Computed properties of CsRbSn4Cl5Br5 (P1)

This crystal was built from Cs2Sn4Cl5Br5 (Cm; itself made from CsSn2Cl5 by substitution) by replacing 50% of the Cs by Rb in an ordered pattern.

The geometry is from PBE (GPAW, 550 eV cutoff). Single-point runs followed with the hybrid HSE06@PBE (GPAW).

Computing times, on virtual CPUs of a shared server
Method | k-points | One run
PBE (GPAW) | 3×3×4 | 4.1 min on 8 CPUs
HSE06@PBE (GPAW) | 2×2×2 | 3.7 min on 6 CPUs
One run is the wall time to compute the 16-atom cell from scratch, at fixed geometry with those k-points, plus any analysis of its bands, orbitals and charges, which differs between methods.

The formation energy's elemental references include the Br2 molecule.

The crystal is triclinic, P1 (No. 1), with a = 8.461 Å, b = 8.490 Å, c = 9.781 Å, α = 115.7°, β = 115.5°, γ = 90.0°. Its sites are Cl (0.792, 0.959, 0.241), (0.540, 0.702, 0.756), (0.697, 0.225, 0.761), (0.511, 0.528, 0.015), (0.949, 0.453, 0.243); Br (0.223, 0.049, 0.743), (0.041, 0.524, 0.742), (0.285, 0.793, 0.257), (0.993, 0.007, 0.989), (0.469, 0.294, 0.257); Sn (0.799, 0.663, 0.000), (0.335, 0.802, 0.000), (0.690, 0.170, 0.001), (0.172, 0.313, 0.000); Rb (0.252, 0.257, 0.497); Cs (0.753, 0.760, 0.500).

Property | PBE | HSE06@PBE
Band gap (eV) | 2.89 | 3.75
Formation energy (eV/atom) | −1.240 | n/a
Volume per atom (Å³) | 34.78 | n/a

In PBE the gap is indirect; the valence edge is mainly Br p and Sn s; the conduction edge is mainly Sn p. LDA in the program VASP disagrees on the volume per atom, giving 28.18 Å³. Local-orbital PBEsol in the program SIESTA disagrees on the volume per atom, giving 30.07 Å³.

At 0 K, local-orbital PBEsol in the program SIESTA finds no imaginary vibration at the zone centre.